Relaxed structures: GaAl3N2As2

In GaAl3N2As2, every Ga atom was replaced by B or In. Each began in the structure of GaAl3N2As2, and the atoms and the lattice relaxed within its symmetry.

GaAl3N2As2 (P3m1), relaxed in LDA (VASP):
{"group": "P3m1", "cell": {"a": 3.513, "c": 11.863}, "sites": [["Al", "1a", 0, 0, 0.7271], ["Al", "1c", "2/3", "1/3", 0.029], ["Al", "1c", "2/3", "1/3", 0.5304], ["As", "1a", 0, 0, 0.4352], ["As", "1a", 0, 0, 0.932], ["Ga", "1a", 0, 0, 0.2305], ["N", "1c", "2/3", "1/3", 0.1871], ["N", "1c", "2/3", "1/3", 0.6887]]}

GaAl3N2As2 (P3m1), relaxed in SCAN (VASP):
{"group": "P3m1", "cell": {"a": 3.55, "c": 11.856}, "sites": [["Al", "1a", 0, 0, 0.7266], ["Al", "1c", "2/3", "1/3", 0.028], ["Al", "1c", "2/3", "1/3", 0.5288], ["As", "1a", 0, 0, 0.4374], ["As", "1a", 0, 0, 0.9326], ["Ga", "1a", 0, 0, 0.2329], ["N", "1c", "2/3", "1/3", 0.1863], ["N", "1c", "2/3", "1/3", 0.6875]]}

GaAl3N2As2 (P3m1), relaxed in rMS-RPBEl (VASP):
{"group": "P3m1", "cell": {"a": 3.59, "c": 11.949}, "sites": [["Al", "1a", 0, 0, 0.7259], ["Al", "1c", "2/3", "1/3", 0.0279], ["Al", "1c", "2/3", "1/3", 0.5294], ["As", "1a", 0, 0, 0.4378], ["As", "1a", 0, 0, 0.9324], ["Ga", "1a", 0, 0, 0.2322], ["N", "1c", "2/3", "1/3", 0.1865], ["N", "1c", "2/3", "1/3", 0.688]]}

GaAl3N2As2 (P3m1), relaxed in HSE06 (our DFT code):
{"group": "P3m1", "cell": {"a": 3.554, "c": 11.847}, "sites": [["Al", "1a", 0, 0, 0.7275], ["Al", "1c", "2/3", "1/3", 0.0273], ["Al", "1c", "2/3", "1/3", 0.5291], ["As", "1a", 0, 0, 0.4372], ["As", "1a", 0, 0, 0.9331], ["Ga", "1a", 0, 0, 0.2316], ["N", "1c", "2/3", "1/3", 0.1861], ["N", "1c", "2/3", "1/3", 0.688]]}

GaAl3N2As2 (P3m1), relaxed in HISS (our DFT code):
{"group": "P3m1", "cell": {"a": 3.536, "c": 11.775}, "sites": [["Al", "1a", 0, 0, 0.7283], ["Al", "1c", "2/3", "1/3", 0.0271], ["Al", "1c", "2/3", "1/3", 0.5283], ["As", "1a", 0, 0, 0.4369], ["As", "1a", 0, 0, 0.9337], ["Ga", "1a", 0, 0, 0.2323], ["N", "1c", "2/3", "1/3", 0.1861], ["N", "1c", "2/3", "1/3", 0.6873]]}

BAl3N2As2 (P3m1), unstable to distortion according to a learned potential, relaxed in r2SCAN (our DFT code):
{"group": "P3m1", "cell": {"a": 3.43, "c": 11.576}, "sites": [["Al", "1a", 0, 0, 0.7255], ["Al", "1c", "2/3", "1/3", 0.0415], ["Al", "1c", "2/3", "1/3", 0.518], ["As", "1a", 0, 0, 0.4169], ["As", "1a", 0, 0, 0.9344], ["B", "1a", 0, 0, 0.241], ["N", "1c", "2/3", "1/3", 0.202], ["N", "1c", "2/3", "1/3", 0.6807]]}

BAl3N2As2 (P3m1), unstable to distortion according to a learned potential, relaxed in PBEsol (our DFT code):
{"group": "P3m1", "cell": {"a": 3.327, "c": 11.877}, "sites": [["Al", "1a", 0, 0, 0.725], ["Al", "1c", "2/3", "1/3", 0.0473], ["Al", "1c", "2/3", "1/3", 0.5226], ["As", "1a", 0, 0, 0.4108], ["As", "1a", 0, 0, 0.9314], ["B", "1a", 0, 0, 0.2368], ["N", "1c", "2/3", "1/3", 0.204], ["N", "1c", "2/3", "1/3", 0.6821]]}

BAl3N2As2 (P3m1), unstable to distortion according to a learned potential, relaxed in LDA (VASP):
{"group": "P3m1", "cell": {"a": 3.307, "c": 11.816}, "sites": [["Al", "1a", 0, 0, 0.7252], ["Al", "1c", "2/3", "1/3", 0.0473], ["Al", "1c", "2/3", "1/3", 0.5226], ["As", "1a", 0, 0, 0.4109], ["As", "1a", 0, 0, 0.9313], ["B", "1a", 0, 0, 0.237], ["N", "1c", "2/3", "1/3", 0.204], ["N", "1c", "2/3", "1/3", 0.6818]]}

BAl3N2As2 (P3m1), unstable to distortion according to a learned potential, relaxed in rMS-RPBEl (VASP):
{"group": "P3m1", "cell": {"a": 3.438, "c": 11.695}, "sites": [["Al", "1a", 0, 0, 0.7245], ["Al", "1c", "2/3", "1/3", 0.0429], ["Al", "1c", "2/3", "1/3", 0.5191], ["As", "1a", 0, 0, 0.4158], ["As", "1a", 0, 0, 0.934], ["B", "1a", 0, 0, 0.2397], ["N", "1c", "2/3", "1/3", 0.2028], ["N", "1c", "2/3", "1/3", 0.6812]]}

BAl3N2As2 (P3m1), unstable to distortion according to a learned potential, relaxed in HSE06 (our DFT code):
{"group": "P3m1", "cell": {"a": 3.417, "c": 11.57}, "sites": [["Al", "1a", 0, 0, 0.7253], ["Al", "1c", "2/3", "1/3", 0.0415], ["Al", "1c", "2/3", "1/3", 0.5178], ["As", "1a", 0, 0, 0.4167], ["As", "1a", 0, 0, 0.9344], ["B", "1a", 0, 0, 0.2415], ["N", "1c", "2/3", "1/3", 0.2023], ["N", "1c", "2/3", "1/3", 0.6804]]}

BAl3N2As2 (P3m1), unstable to distortion according to a learned potential, relaxed in HISS (our DFT code):
{"group": "P3m1", "cell": {"a": 3.407, "c": 11.497}, "sites": [["Al", "1a", 0, 0, 0.7257], ["Al", "1c", "2/3", "1/3", 0.0408], ["Al", "1c", "2/3", "1/3", 0.5171], ["As", "1a", 0, 0, 0.4174], ["As", "1a", 0, 0, 0.9348], ["B", "1a", 0, 0, 0.2424], ["N", "1c", "2/3", "1/3", 0.2019], ["N", "1c", "2/3", "1/3", 0.6799]]}

InAl3N2As2 (P3m1), relaxed in r2SCAN (our DFT code):
{"group": "P3m1", "cell": {"a": 3.66, "c": 12.001}, "sites": [["Al", "1a", 0, 0, 0.729], ["Al", "1c", "2/3", "1/3", 0.0187], ["Al", "1c", "2/3", "1/3", 0.5344], ["As", "1a", 0, 0, 0.449], ["As", "1a", 0, 0, 0.9318], ["In", "1a", 0, 0, 0.2312], ["N", "1c", "2/3", "1/3", 0.1748], ["N", "1c", "2/3", "1/3", 0.691]]}

InAl3N2As2 (P3m1), relaxed in PBEsol (our DFT code):
{"group": "P3m1", "cell": {"a": 3.642, "c": 12.064}, "sites": [["Al", "1a", 0, 0, 0.7272], ["Al", "1c", "2/3", "1/3", 0.0203], ["Al", "1c", "2/3", "1/3", 0.5355], ["As", "1a", 0, 0, 0.448], ["As", "1a", 0, 0, 0.9303], ["In", "1a", 0, 0, 0.2312], ["N", "1c", "2/3", "1/3", 0.1758], ["N", "1c", "2/3", "1/3", 0.6917]]}

InAl3N2As2 (P3m1), relaxed in LDA (VASP):
{"group": "P3m1", "cell": {"a": 3.618, "c": 11.998}, "sites": [["Al", "1a", 0, 0, 0.7276], ["Al", "1c", "2/3", "1/3", 0.0205], ["Al", "1c", "2/3", "1/3", 0.5353], ["As", "1a", 0, 0, 0.4475], ["As", "1a", 0, 0, 0.9303], ["In", "1a", 0, 0, 0.2314], ["N", "1c", "2/3", "1/3", 0.176], ["N", "1c", "2/3", "1/3", 0.6914]]}

InAl3N2As2 (P3m1), relaxed in SCAN (VASP):
{"group": "P3m1", "cell": {"a": 3.653, "c": 11.995}, "sites": [["Al", "1a", 0, 0, 0.7282], ["Al", "1c", "2/3", "1/3", 0.0183], ["Al", "1c", "2/3", "1/3", 0.5351], ["As", "1a", 0, 0, 0.4495], ["As", "1a", 0, 0, 0.9309], ["In", "1a", 0, 0, 0.2322], ["N", "1c", "2/3", "1/3", 0.1744], ["N", "1c", "2/3", "1/3", 0.6913]]}

InAl3N2As2 (P3m1), relaxed in rMS-RPBEl (VASP):
{"group": "P3m1", "cell": {"a": 3.691, "c": 12.1}, "sites": [["Al", "1a", 0, 0, 0.7273], ["Al", "1c", "2/3", "1/3", 0.0193], ["Al", "1c", "2/3", "1/3", 0.5351], ["As", "1a", 0, 0, 0.4494], ["As", "1a", 0, 0, 0.9311], ["In", "1a", 0, 0, 0.2312], ["N", "1c", "2/3", "1/3", 0.1751], ["N", "1c", "2/3", "1/3", 0.6915]]}

InAl3N2As2 (P3m1), relaxed in HSE06 (our DFT code):
{"group": "P3m1", "cell": {"a": 3.654, "c": 12.0}, "sites": [["Al", "1a", 0, 0, 0.7286], ["Al", "1c", "2/3", "1/3", 0.0193], ["Al", "1c", "2/3", "1/3", 0.5347], ["As", "1a", 0, 0, 0.4485], ["As", "1a", 0, 0, 0.9318], ["In", "1a", 0, 0, 0.2307], ["N", "1c", "2/3", "1/3", 0.1754], ["N", "1c", "2/3", "1/3", 0.691]]}

InAl3N2As2 (P3m1), relaxed in HISS (our DFT code):
{"group": "P3m1", "cell": {"a": 3.637, "c": 11.922}, "sites": [["Al", "1a", 0, 0, 0.7301], ["Al", "1c", "2/3", "1/3", 0.0189], ["Al", "1c", "2/3", "1/3", 0.534], ["As", "1a", 0, 0, 0.4479], ["As", "1a", 0, 0, 0.9326], ["In", "1a", 0, 0, 0.2305], ["N", "1c", "2/3", "1/3", 0.1755], ["N", "1c", "2/3", "1/3", 0.6905]]}

InAl3N2As2 (P3m1), held on the lattice of GaAl3N2As2, relaxed in r2SCAN (our DFT code):
{"group": "P3m1", "cell": {"a": 3.556, "c": 11.857}, "sites": [["Al", "1a", 0, 0, 0.7284], ["Al", "1c", "2/3", "1/3", 0.0193], ["Al", "1c", "2/3", "1/3", 0.5355], ["As", "1a", 0, 0, 0.4476], ["As", "1a", 0, 0, 0.9294], ["In", "1a", 0, 0, 0.2326], ["N", "1c", "2/3", "1/3", 0.1751], ["N", "1c", "2/3", "1/3", 0.6922]]}

InAl3N2As2 (P3m1), held on the lattice of GaAl3N2As2, relaxed in PBEsol (our DFT code):
{"group": "P3m1", "cell": {"a": 3.538, "c": 11.928}, "sites": [["Al", "1a", 0, 0, 0.7269], ["Al", "1c", "2/3", "1/3", 0.0207], ["Al", "1c", "2/3", "1/3", 0.5367], ["As", "1a", 0, 0, 0.4465], ["As", "1a", 0, 0, 0.9277], ["In", "1a", 0, 0, 0.2328], ["N", "1c", "2/3", "1/3", 0.1758], ["N", "1c", "2/3", "1/3", 0.693]]}

InAl3N2As2 (P3m1), held on the lattice of GaAl3N2As2, relaxed in LDA (VASP):
{"group": "P3m1", "cell": {"a": 3.514, "c": 11.863}, "sites": [["Al", "1a", 0, 0, 0.7272], ["Al", "1c", "2/3", "1/3", 0.0209], ["Al", "1c", "2/3", "1/3", 0.5366], ["As", "1a", 0, 0, 0.446], ["As", "1a", 0, 0, 0.9277], ["In", "1a", 0, 0, 0.2329], ["N", "1c", "2/3", "1/3", 0.176], ["N", "1c", "2/3", "1/3", 0.6927]]}

InAl3N2As2 (P3m1), held on the lattice of GaAl3N2As2, relaxed in rMS-RPBEl (VASP):
{"group": "P3m1", "cell": {"a": 3.589, "c": 11.951}, "sites": [["Al", "1a", 0, 0, 0.7265], ["Al", "1c", "2/3", "1/3", 0.02], ["Al", "1c", "2/3", "1/3", 0.5361], ["As", "1a", 0, 0, 0.4479], ["As", "1a", 0, 0, 0.9287], ["In", "1a", 0, 0, 0.2327], ["N", "1c", "2/3", "1/3", 0.1756], ["N", "1c", "2/3", "1/3", 0.6927]]}

InAl3N2As2 (P3m1), held on the lattice of GaAl3N2As2, relaxed in HSE06 (our DFT code):
{"group": "P3m1", "cell": {"a": 3.554, "c": 11.848}, "sites": [["Al", "1a", 0, 0, 0.7281], ["Al", "1c", "2/3", "1/3", 0.0197], ["Al", "1c", "2/3", "1/3", 0.5357], ["As", "1a", 0, 0, 0.4471], ["As", "1a", 0, 0, 0.9295], ["In", "1a", 0, 0, 0.2319], ["N", "1c", "2/3", "1/3", 0.1757], ["N", "1c", "2/3", "1/3", 0.6923]]}

InAl3N2As2 (P3m1), held on the lattice of GaAl3N2As2, relaxed in HISS (our DFT code):
{"group": "P3m1", "cell": {"a": 3.535, "c": 11.777}, "sites": [["Al", "1a", 0, 0, 0.7298], ["Al", "1c", "2/3", "1/3", 0.0192], ["Al", "1c", "2/3", "1/3", 0.5351], ["As", "1a", 0, 0, 0.4465], ["As", "1a", 0, 0, 0.9305], ["In", "1a", 0, 0, 0.2316], ["N", "1c", "2/3", "1/3", 0.1757], ["N", "1c", "2/3", "1/3", 0.6917]]}
